Relaxed structures: GeSi2N4

One point defect at a time was put into GeSi2N4: N vacancy (site 6 of 8); Si vacancy (site 4 of 4). The perfect cell has 28 atoms. Its lattice was held, and the atoms relaxed.

A neutral N vacancy (site 6 of 8) in GeSi2N4 (Pm), 28-atom cell, spin-polarized, relaxed in PBEsol (Quantum ESPRESSO):
27
Lattice="0 -5.9315 0 7.7843 0 0.0053 -3.8875 2.9658 6.7102" pbc="T T T"
N 5.346 -2.966 0.266
N 5.346 0 0.262
Si 5.313 -4.447 1.18
Si 5.313 -1.484 1.18
Si 2.245 -4.475 1.578
Si 2.245 -1.456 1.578
N 1.393 -2.966 2.008
N -1.054 -4.448 2.211
N 3.897 -4.437 2.178
N -1.054 -1.483 2.211
N 3.897 -1.495 2.178
Si -0.219 -2.966 2.703
Si -0.226 0 2.722
Ge 4.172 -1.485 3.979
Ge 4.172 1.485 3.979
N -0.081 -2.966 4.442
N -0.073 0 4.459
N 4.994 -2.966 4.598
N 2.463 -1.479 4.599
N 4.999 0 4.584
N 2.463 1.479 4.599
Ge 1.601 -2.966 5.136
Ge 1.609 0 5.155
Si -1.381 -2.966 5.581
Si -1.394 0 5.59
N -1.411 -1.489 6.53
N -1.411 1.489 6.53

A neutral Si vacancy (site 4 of 4) in GeSi2N4 (Pm), 28-atom cell, spin-polarized, relaxed in PBEsol (Quantum ESPRESSO):
27
Lattice="0 -5.9315 0 7.7843 0 0.0053 -3.8875 2.9658 6.7102" pbc="T T T"
N 5.328 -2.877 0.312
N 5.328 -0.088 0.312
Si 5.327 -1.483 1.288
Si 2.165 -4.449 1.477
Si 2.238 -1.483 1.512
N 1.372 -2.946 1.954
N 1.372 -0.02 1.954
N 3.796 -4.449 2.063
N 3.848 -1.483 2.208
N -1.037 -1.483 2.278
N -0.998 -4.449 2.406
Si -0.222 -2.974 2.724
Si -0.222 0.009 2.724
Ge 4.231 1.483 3.825
Ge 4.144 -1.483 4.02
N 5.027 -2.976 4.499
N -0.034 -2.918 4.47
N -0.034 -0.048 4.47
N 5.027 0.01 4.499
N 2.541 1.483 4.627
N 2.497 -1.483 4.733
Ge 1.638 -2.98 5.227
Ge 1.638 0.015 5.227
Si -1.392 -2.964 5.539
Si -1.392 -0.002 5.539
N -1.522 -1.483 6.459
N -1.417 1.483 6.483
